Relaxed structures: HgZn4Te5

A uniaxial stress strained HgZn4Te5 along [0001]. Positive strain is tensile. Indices refer to the conventional cell of the ordered crystal (R3m). On the cubic axes of the simpler crystal in which Zn and Hg aren't told apart, [0001] is of the type <111>. The atoms and the rest of the lattice relaxed, so that the only stress is the imposed one.

HgZn4Te5 (R3m), relaxed in r2SCAN (VASP):
{"group": "R3m", "cell": {"a": 4.382, "c": 53.898}, "sites": [["Hg", "3a", 0, 0, 0.9013], ["Te", "3a", 0, 0, 0.1482], ["Te", "3a", 0, 0, 0.3516], ["Te", "3a", 0, 0, 0.5462], ["Te", "3a", 0, 0, 0.7499], ["Te", "3a", 0, 0, 0.9534], ["Zn", "3a", 0, 0, 0.099], ["Zn", "3a", 0, 0, 0.3024], ["Zn", "3a", 0, 0, 0.4973], ["Zn", "3a", 0, 0, 0.7008]]}

HgZn4Te5 (R3m), -1% uniaxial strain along [0001], relaxed in r2SCAN (VASP):
{"group": "R3m", "cell": {"a": 4.393, "c": 53.355}, "sites": [["Hg", "3a", 0, 0, 0.0989], ["Te", "3a", 0, 0, 0.0464], ["Te", "3a", 0, 0, 0.25], ["Te", "3a", 0, 0, 0.4537], ["Te", "3a", 0, 0, 0.6482], ["Te", "3a", 0, 0, 0.8517], ["Zn", "3a", 0, 0, 0.2994], ["Zn", "3a", 0, 0, 0.503], ["Zn", "3a", 0, 0, 0.6977], ["Zn", "3a", 0, 0, 0.9011]]}

HgZn4Te5 (R3m), -1% uniaxial strain along [0001], relaxed in PBEsol (VASP):
{"group": "R3m", "cell": {"a": 4.363, "c": 52.92}, "sites": [["Hg", "3a", 0, 0, 0.9011], ["Te", "3a", 0, 0, 0.1484], ["Te", "3a", 0, 0, 0.3517], ["Te", "3a", 0, 0, 0.5464], ["Te", "3a", 0, 0, 0.7501], ["Te", "3a", 0, 0, 0.9535], ["Zn", "3a", 0, 0, 0.0989], ["Zn", "3a", 0, 0, 0.3021], ["Zn", "3a", 0, 0, 0.4971], ["Zn", "3a", 0, 0, 0.7006]]}

HgZn4Te5 (R3m), +1% uniaxial strain along [0001], relaxed in r2SCAN (VASP):
{"group": "R3m", "cell": {"a": 4.371, "c": 54.433}, "sites": [["Hg", "3a", 0, 0, 0.9015], ["Te", "3a", 0, 0, 0.1481], ["Te", "3a", 0, 0, 0.3514], ["Te", "3a", 0, 0, 0.5461], ["Te", "3a", 0, 0, 0.7497], ["Te", "3a", 0, 0, 0.9532], ["Zn", "3a", 0, 0, 0.0992], ["Zn", "3a", 0, 0, 0.3025], ["Zn", "3a", 0, 0, 0.4974], ["Zn", "3a", 0, 0, 0.7009]]}

HgZn4Te5 (R3m), +1% uniaxial strain along [0001], relaxed in PBEsol (VASP):
{"group": "R3m", "cell": {"a": 4.34, "c": 53.989}, "sites": [["Hg", "3a", 0, 0, 0.0985], ["Te", "3a", 0, 0, 0.0468], ["Te", "3a", 0, 0, 0.2502], ["Te", "3a", 0, 0, 0.4538], ["Te", "3a", 0, 0, 0.6486], ["Te", "3a", 0, 0, 0.8519], ["Zn", "3a", 0, 0, 0.2991], ["Zn", "3a", 0, 0, 0.5026], ["Zn", "3a", 0, 0, 0.6976], ["Zn", "3a", 0, 0, 0.9008]]}

HgZn4Te5 (R3m), +2% uniaxial strain along [0001], relaxed in r2SCAN (VASP):
{"group": "R3m", "cell": {"a": 4.361, "c": 54.972}, "sites": [["Hg", "3a", 0, 0, 0.0984], ["Te", "3a", 0, 0, 0.047], ["Te", "3a", 0, 0, 0.2504], ["Te", "3a", 0, 0, 0.454], ["Te", "3a", 0, 0, 0.6488], ["Te", "3a", 0, 0, 0.852], ["Zn", "3a", 0, 0, 0.299], ["Zn", "3a", 0, 0, 0.5024], ["Zn", "3a", 0, 0, 0.6975], ["Zn", "3a", 0, 0, 0.9006]]}

HgZn4Te5 (R3m), +2% uniaxial strain along [0001], relaxed in PBEsol (VASP):
{"group": "R3m", "cell": {"a": 4.329, "c": 54.523}, "sites": [["Hg", "3a", 0, 0, 0.0984], ["Te", "3a", 0, 0, 0.047], ["Te", "3a", 0, 0, 0.2504], ["Te", "3a", 0, 0, 0.4539], ["Te", "3a", 0, 0, 0.6487], ["Te", "3a", 0, 0, 0.852], ["Zn", "3a", 0, 0, 0.299], ["Zn", "3a", 0, 0, 0.5024], ["Zn", "3a", 0, 0, 0.6974], ["Zn", "3a", 0, 0, 0.9007]]}

HgZn4Te5 (R3m), +2% uniaxial strain along [0001], other dimensions held, relaxed in r2SCAN (VASP):
{"group": "R3m", "cell": {"a": 4.382, "c": 54.972}, "sites": [["Hg", "3a", 0, 0, 0.9015], ["Te", "3a", 0, 0, 0.1481], ["Te", "3a", 0, 0, 0.3512], ["Te", "3a", 0, 0, 0.5461], ["Te", "3a", 0, 0, 0.7497], ["Te", "3a", 0, 0, 0.9531], ["Zn", "3a", 0, 0, 0.0994], ["Zn", "3a", 0, 0, 0.3024], ["Zn", "3a", 0, 0, 0.4976], ["Zn", "3a", 0, 0, 0.7009]]}

HgZn4Te5 (R3m), +2% uniaxial strain along [0001], other dimensions held, relaxed in PBEsol (VASP):
{"group": "R3m", "cell": {"a": 4.351, "c": 54.523}, "sites": [["Hg", "3a", 0, 0, 0.0985], ["Te", "3a", 0, 0, 0.047], ["Te", "3a", 0, 0, 0.2503], ["Te", "3a", 0, 0, 0.4538], ["Te", "3a", 0, 0, 0.6487], ["Te", "3a", 0, 0, 0.8519], ["Zn", "3a", 0, 0, 0.2991], ["Zn", "3a", 0, 0, 0.5024], ["Zn", "3a", 0, 0, 0.6975], ["Zn", "3a", 0, 0, 0.9007]]}
